Relaxed structures: ZrTiSe2Te2

In ZrTiSe2Te2, every Ti atom was replaced by Nb or Hf. Each began in the structure of ZrTiSe2Te2, and the atoms and the lattice relaxed within its symmetry.

ZrTiSe2Te2 (P2/m), relaxed in rVV10 (our DFT code):
{"group": "P2/m", "cell": {"a": 6.507, "b": 3.802, "c": 6.601, "beta": 93.01}, "sites": [["Se", "2m", 0.2363, 0, 0.6905], ["Te", "2n", 0.2787, 0.5, 0.1703], ["Ti", "1a", 0, 0, 0], ["Zr", "1f", 0, 0.5, 0.5]]}

ZrTiSe2Te2 (P2/m), relaxed in LDA (GPAW):
{"group": "P2/m", "cell": {"a": 6.212, "b": 3.63, "c": 6.346, "beta": 92.25}, "sites": [["Se", "2m", 0.2481, 0, 0.6888], ["Te", "2n", 0.2883, 0.5, 0.1671], ["Ti", "1a", 0, 0, 0], ["Zr", "1f", 0, 0.5, 0.5]]}

ZrTiSe2Te2 (P2/m), relaxed in vdW-DF3-opt2 (Quantum ESPRESSO):
{"group": "P2/m", "cell": {"a": 6.424, "b": 3.723, "c": 6.49, "beta": 92.56}, "sites": [["Se", "2m", 0.2398, 0, 0.6894], ["Te", "2n", 0.2814, 0.5, 0.1686], ["Ti", "1a", 0, 0, 0], ["Zr", "1f", 0, 0.5, 0.5]]}

ZrTiSe2Te2 (P2/m), relaxed in HSE06+D3(BJ) (our DFT code):
{"group": "P2/m", "cell": {"a": 6.211, "b": 3.687, "c": 6.375, "beta": 92.65}, "sites": [["Se", "2m", 0.2464, 0, 0.6893], ["Te", "2n", 0.2862, 0.5, 0.168], ["Ti", "1a", 0, 0, 0], ["Zr", "1f", 0, 0.5, 0.5]]}

ZrTiSe2Te2 (P2/m), relaxed in rev-vdW-DF2 (CP2K):
{"group": "P2/m", "cell": {"a": 6.532, "b": 3.76, "c": 6.559, "beta": 93.4}, "sites": [["Se", "2m", 0.3079, 0, 0.764], ["Te", "2n", 0.1722, 0.5, 0.2759], ["Ti", "1a", 0, 0, 0], ["Zr", "1e", 0.5, 0.5, 0]]}

ZrNbSe2Te2 (P2/m), relaxed in rVV10 (our DFT code):
{"group": "P2/m", "cell": {"a": 6.498, "b": 3.748, "c": 6.623, "beta": 92.77}, "sites": [["Nb", "1a", 0, 0, 0], ["Se", "2m", 0.3157, 0, 0.7571], ["Te", "2n", 0.1738, 0.5, 0.2859], ["Zr", "1e", 0.5, 0.5, 0]]}

ZrNbSe2Te2 (P2/m), relaxed in LDA (GPAW):
{"group": "P2/m", "cell": {"a": 6.24, "b": 3.595, "c": 6.308, "beta": 92.12}, "sites": [["Nb", "1a", 0, 0, 0], ["Se", "2m", 0.3178, 0, 0.7454], ["Te", "2n", 0.1708, 0.5, 0.2954], ["Zr", "1e", 0.5, 0.5, 0]]}

ZrNbSe2Te2 (P2/m), relaxed in vdW-DF3-opt2 (Quantum ESPRESSO):
{"group": "P2/m", "cell": {"a": 6.371, "b": 3.684, "c": 6.521, "beta": 92.46}, "sites": [["Nb", "1a", 0, 0, 0], ["Se", "2m", 0.3169, 0, 0.7533], ["Te", "2n", 0.1723, 0.5, 0.2887], ["Zr", "1e", 0.5, 0.5, 0]]}

ZrNbSe2Te2 (P2/m), relaxed in r2SCAN+D3(BJ) (VASP):
{"group": "P2/m", "cell": {"a": 6.436, "b": 3.702, "c": 6.558, "beta": 92.6}, "sites": [["Nb", "1a", 0, 0, 0], ["Se", "2m", 0.3155, 0, 0.7597], ["Te", "2n", 0.1725, 0.5, 0.2833], ["Zr", "1e", 0.5, 0.5, 0]]}

ZrNbSe2Te2 (P2/m), relaxed in HSE06+D3(BJ) (our DFT code):
{"group": "P2/m", "cell": {"a": 6.238, "b": 3.611, "c": 6.275, "beta": 92.35}, "sites": [["Nb", "1a", 0, 0, 0], ["Se", "2m", 0.3175, 0, 0.7435], ["Te", "2n", 0.1721, 0.5, 0.2966], ["Zr", "1e", 0.5, 0.5, 0]]}

ZrNbSe2Te2 (P2/m), relaxed in rev-vdW-DF2 (CP2K):
{"group": "P2/m", "cell": {"a": 6.428, "b": 3.725, "c": 6.647, "beta": 93.18}, "sites": [["Nb", "1a", 0, 0, 0], ["Se", "2m", 0.3147, 0, 0.7574], ["Te", "2n", 0.1758, 0.5, 0.2841], ["Zr", "1e", 0.5, 0.5, 0]]}

ZrHfSe2Te2 (P2/m), relaxed in rVV10 (our DFT code):
{"group": "P2/m", "cell": {"a": 6.583, "b": 3.903, "c": 6.751, "beta": 92.84}, "sites": [["Hf", "1a", 0, 0, 0], ["Se", "2m", 0.2333, 0, 0.6809], ["Te", "2n", 0.2826, 0.5, 0.1781], ["Zr", "1f", 0, 0.5, 0.5]]}

ZrHfSe2Te2 (P2/m), relaxed in LDA (GPAW):
{"group": "P2/m", "cell": {"a": 6.316, "b": 3.733, "c": 6.487, "beta": 92.28}, "sites": [["Hf", "1a", 0, 0, 0], ["Se", "2m", 0.2439, 0, 0.6794], ["Te", "2n", 0.2918, 0.5, 0.1761], ["Zr", "1f", 0, 0.5, 0.5]]}

ZrHfSe2Te2 (P2/m), relaxed in vdW-DF3-opt2 (Quantum ESPRESSO):
{"group": "P2/m", "cell": {"a": 6.515, "b": 3.831, "c": 6.626, "beta": 92.5}, "sites": [["Hf", "1a", 0, 0, 0], ["Se", "2m", 0.2359, 0, 0.68], ["Te", "2n", 0.2843, 0.5, 0.1765], ["Zr", "1f", 0, 0.5, 0.5]]}

ZrHfSe2Te2 (P2/m), relaxed in HSE06+D3(BJ) (our DFT code):
{"group": "P2/m", "cell": {"a": 6.3, "b": 3.802, "c": 6.552, "beta": 92.66}, "sites": [["Hf", "1a", 0, 0, 0], ["Se", "2m", 0.2424, 0, 0.679], ["Te", "2n", 0.2907, 0.5, 0.178], ["Zr", "1f", 0, 0.5, 0.5]]}

ZrHfSe2Te2 (P2/m), relaxed in rev-vdW-DF2 (CP2K):
{"group": "P2/m", "cell": {"a": 6.627, "b": 3.869, "c": 6.672, "beta": 93.24}, "sites": [["Hf", "1a", 0, 0, 0], ["Se", "2m", 0.2327, 0, 0.6829], ["Te", "2n", 0.2797, 0.5, 0.1797], ["Zr", "1f", 0, 0.5, 0.5]]}

ZrHfSe2Te2 (P2/m), held on the lattice of ZrTiSe2Te2, relaxed in rVV10 (our DFT code):
{"group": "P2/m", "cell": {"a": 6.506, "b": 3.802, "c": 6.601, "beta": 92.98}, "sites": [["Hf", "1a", 0, 0, 0], ["Se", "2m", 0.2422, 0, 0.6818], ["Te", "2n", 0.2905, 0.5, 0.1803], ["Zr", "1f", 0, 0.5, 0.5]]}

ZrHfSe2Te2 (P2/m), held on the lattice of ZrTiSe2Te2, relaxed in LDA (GPAW):
{"group": "P2/m", "cell": {"a": 6.212, "b": 3.63, "c": 6.346, "beta": 92.22}, "sites": [["Hf", "1a", 0, 0, 0], ["Se", "2m", 0.2546, 0, 0.6796], ["Te", "2n", 0.3007, 0.5, 0.1775], ["Zr", "1f", 0, 0.5, 0.5]]}

ZrHfSe2Te2 (P2/m), held on the lattice of ZrTiSe2Te2, relaxed in vdW-DF3-opt2 (Quantum ESPRESSO):
{"group": "P2/m", "cell": {"a": 6.424, "b": 3.723, "c": 6.49, "beta": 92.57}, "sites": [["Hf", "1a", 0, 0, 0], ["Se", "2m", 0.2457, 0, 0.6811], ["Te", "2n", 0.2931, 0.5, 0.1786], ["Zr", "1f", 0, 0.5, 0.5]]}

ZrHfSe2Te2 (P2/m), held on the lattice of ZrTiSe2Te2, relaxed in r2SCAN+D3(BJ) (VASP):
{"group": "P2/m", "cell": {"a": 6.485, "b": 3.768, "c": 6.534, "beta": 92.96}, "sites": [["Hf", "1a", 0, 0, 0], ["Se", "2m", 0.2376, 0, 0.6823], ["Te", "2n", 0.2859, 0.5, 0.179], ["Zr", "1f", 0, 0.5, 0.5]]}

ZrHfSe2Te2 (P2/m), held on the lattice of ZrTiSe2Te2, relaxed in HSE06+D3(BJ) (our DFT code):
{"group": "P2/m", "cell": {"a": 6.208, "b": 3.689, "c": 6.374, "beta": 92.72}, "sites": [["Hf", "1a", 0, 0, 0], ["Se", "2m", 0.2527, 0, 0.6794], ["Te", "2n", 0.2997, 0.5, 0.1795], ["Zr", "1f", 0, 0.5, 0.5]]}

ZrHfSe2Te2 (P2/m), held on the lattice of ZrTiSe2Te2, relaxed in rev-vdW-DF2 (CP2K):
{"group": "P2/m", "cell": {"a": 6.531, "b": 3.76, "c": 6.559, "beta": 93.38}, "sites": [["Hf", "1a", 0, 0, 0], ["Se", "2m", 0.3155, 0, 0.7588], ["Te", "2n", 0.1821, 0.5, 0.2877], ["Zr", "1e", 0.5, 0.5, 0]]}
